Relaxed structures: CrCl3

Sheets with different numbers of (0001) layers were taken from layered CrCl3, stacked as in the bulk. Each sheet stands free in vacuum, and its atoms and in-plane lattice relaxed.

CrCl3 (R-3), spin-polarized, relaxed in rev-vdW-DF2 (VASP):
{"group": "R-3", "cell": {"a": 5.948, "c": 17.098}, "sites": [["Cl", "18f", 0.0007, 0.3528, 0.9222], ["Cr", "6c", 0, 0, 0.3335]]}

CrCl3 (R-3), spin-polarized, relaxed in LDA (SIESTA):
{"group": "R-3", "cell": {"a": 5.823, "c": 16.55}, "sites": [["Cl", "18f", 0.0009, 0.6504, 0.9208], ["Cr", "6c", 0, 0, 0.3336]]}

A sheet of CrCl3 (R-3), 1 layer, spin-polarized, relaxed in rev-vdW-DF2 (VASP):
8
Lattice="5.9511 0 0 -2.9756 5.1538 0 0 0 15.659" pbc="T T F"
Cl 3.844 0 6.495
Cl 1.054 1.825 6.495
Cl -1.922 3.329 6.495
Cr 2.976 1.718 7.829
Cr 0 3.436 7.829
Cl 2.107 0 9.164
Cl -1.054 1.825 9.164
Cl 1.922 3.329 9.164

A sheet of CrCl3 (R-3), 1 layer, spin-polarized, relaxed in LDA (SIESTA):
8
Lattice="5.8132 0 0 -2.9066 5.0344 0 0 0 15.659" pbc="T T F"
Cl 3.775 0 6.514
Cl 1.019 1.765 6.514
Cl -1.887 3.269 6.514
Cr 2.907 1.678 7.829
Cr 0 3.356 7.829
Cl 2.038 0 9.145
Cl -1.019 1.765 9.145
Cl 1.887 3.269 9.145

A sheet of CrCl3 (R-3), 2 layers, spin-polarized, relaxed in rev-vdW-DF2 (VASP):
16
Lattice="5.9494 0 0 -2.9747 5.1524 0 0 0 21.3585" pbc="T T F"
Cl 1.053 1.826 6.47
Cl -1.92 3.328 6.47
Cl 0.867 5.151 6.47
Cr 2.975 1.717 7.804
Cr 0 3.435 7.807
Cl 2.098 0.002 9.136
Cl 4.899 1.816 9.136
Cl 1.928 3.335 9.136
Cl 0.877 1.715 12.223
Cl -1.928 3.535 12.223
Cl 1.051 5.054 12.223
Cr 0 0 13.555
Cr 0 3.435 13.552
Cl -0.867 1.719 14.889
Cl 1.92 3.542 14.889
Cl -1.053 5.044 14.889

A sheet of CrCl3 (R-3), 2 layers, spin-polarized, relaxed in LDA (SIESTA):
16
Lattice="5.8175 0 0 -2.9088 5.0381 0 0 0 21.3585" pbc="T T F"
Cl 1.02 1.77 6.602
Cl -1.886 3.27 6.602
Cl 0.866 5.036 6.602
Cr 2.909 1.679 7.916
Cr 0 3.359 7.92
Cl 2.034 0.003 9.229
Cl 4.798 1.76 9.229
Cl 1.894 3.275 9.229
Cl 0.875 1.677 12.129
Cl -1.894 3.442 12.129
Cl 1.019 4.957 12.129
Cr 0 0 13.442
Cr 0 3.359 13.438
Cl -0.866 1.681 14.756
Cl 1.886 3.447 14.756
Cl -1.02 4.948 14.756
